Relaxed structures: BN

In a sheet of BN, every N atom was replaced by P, As or Sb. Each began in the structure of BN, and the atoms and the in-plane lattice relaxed within its symmetry.

A sheet of BN, relaxed in WC (ABINIT):
2
Lattice="2.5056 0 0 -1.2528 2.1699 0 0 0 13" pbc="T T F"
B 0 0 6.5
N 0 1.447 6.5

A sheet of BAs, relaxed in PBEsol (Quantum ESPRESSO):
2
Lattice="3.3728 0 0 -1.6864 2.9209 0 0 0 13" pbc="T T F"
B 0 0 6.5
As 0 1.947 6.5

A sheet of BSb, relaxed in PBEsol (Quantum ESPRESSO):
2
Lattice="3.7017 0 0 -1.8509 3.2058 0 0 0 13" pbc="T T F"
B 0 0 6.5
Sb 0 2.137 6.5

A sheet of BSb, relaxed in WC (ABINIT):
2
Lattice="3.7045 0 0 -1.8522 3.2082 0 0 0 13" pbc="T T F"
B 0 0 6.5
Sb 0 2.139 6.5
